Relaxed structures: GaAl3O6

In GaAl3O6, every Ga atom was replaced by Y, In or Bi. Each began in the structure of GaAl3O6, and the atoms and the lattice relaxed within its symmetry.

InAl3O6 (Cm), relaxed in PBE (Quantum ESPRESSO):
{"group": "Cm", "cell": {"a": 12.143, "b": 3.029, "c": 6.025, "beta": 105.03}, "sites": [["Al", "2a", 0.161, 0.5, 0.3232], ["Al", "2a", 0.3397, 0, 0.6754], ["Al", "2a", 0.4059, 0.5, 0.2002], ["In", "2a", 0.1022, 0, 0.8071], ["O", "2a", 0.1688, 0, 0.1446], ["O", "2a", 0.1796, 0, 0.5464], ["O", "2a", 0.3288, 0.5, 0.4317], ["O", "2a", 0.331, 0.5, 0.8887], ["O", "2a", 0.4907, 0, 0.7341], ["O", "2a", 0.4923, 0, 0.2486]]}

InAl3O6 (Cm), held on the lattice of GaAl3O6, relaxed in PBE (Quantum ESPRESSO):
{"group": "Cm", "cell": {"a": 12.063, "b": 2.967, "c": 5.734, "beta": 104.19}, "sites": [["Al", "2a", 0.0917, 0, 0.796], ["Al", "2a", 0.1639, 0.5, 0.3197], ["Al", "2a", 0.3362, 0, 0.6762], ["In", "2a", 0.4058, 0.5, 0.1936], ["O", "2a", 0.0028, 0.5, 0.7556], ["O", "2a", 0.015, 0.5, 0.277], ["O", "2a", 0.17, 0, 0.1072], ["O", "2a", 0.171, 0, 0.5648], ["O", "2a", 0.3214, 0.5, 0.4516], ["O", "2a", 0.3221, 0.5, 0.8583]]}
